Computed properties of In2TaNbO8 (C2)

This crystal was derived from InTaO4 (P2/c) by rearranging the In and Ta atoms into a pattern of space group C2, then replacing 50% of the Ta by Nb in an ordered pattern.

The geometry is from r2SCAN (VASP, 520 eV cutoff) under symmetry constraints. Single-point runs followed with the hybrid HSE06 (VASP). Values from PBEsol (VASP) follow a separate relaxation.

Computing times, on virtual CPUs of a shared Intel Xeon server
Method | k-points | One run
r2SCAN (VASP) | 4×4×4 | not given
r2SCAN (GPAW) | 4×4×4 | 35 min on 8 CPUs
PBEsol (VASP) | 4×4×4 | not given
mBJ (VASP) | 4×4×4 | not given
TASK (GPAW) | 4×4×4 | 14 min on 8 CPUs
MN12-SX (VASP) | 2×2×2 | not given
HSE06 (VASP) | 2×2×2 | not given
One run is the wall time to compute the 24-atom cell from scratch, at fixed geometry with those k-points, plus any analysis of its bands, orbitals and charges, which differs between methods.

Method | Band gap (eV) | Formation energy (eV/atom) | Volume per atom (Å³) | Harmonic-mean electron mass (m_e)
r2SCAN | 3.76 | −2.567 | 12.17 | 2.254
HSE06 | 4.78 | n/a | n/a | n/a
PBEsol | 3.26 | −2.360 | 12.10 | 1.929

In r2SCAN the gap is direct in this ordered cell; the valence edge is mainly O p; the conduction edge is mainly Ta d and Nb d.

At 0 K, the machine-learned potential MACE-MPA-0 finds no imaginary vibration at the zone centre.

Monoclinic, C2 (No. 5), with a = 9.672 Å, b = 11.600 Å, c = 7.097 Å, β = 132.8°
O 4c (0.310, 0.3203, 0.352), 4c (0.203, 0.3133, 0.656), 4c (0.054, 0.4341, 0.850), 4c (0.453, 0.4272, 0.195), 4c (0.490, 0.1726, 0.182), 4c (0.012, 0.1808, 0.801), 4c (0.221, 0.0623, 0.679), 4c (0.279, 0.0777, 0.338)
In 4c (0.248, 0.7848, 0.004), 2b (0, 0.4617, 1/2), 2a (0, 0.0352, 0)
Ta 2b (0, 0.9650, 1/2), 2a (0, 0.5365, 0)
Nb 4c (0.251, 0.2141, 0.489)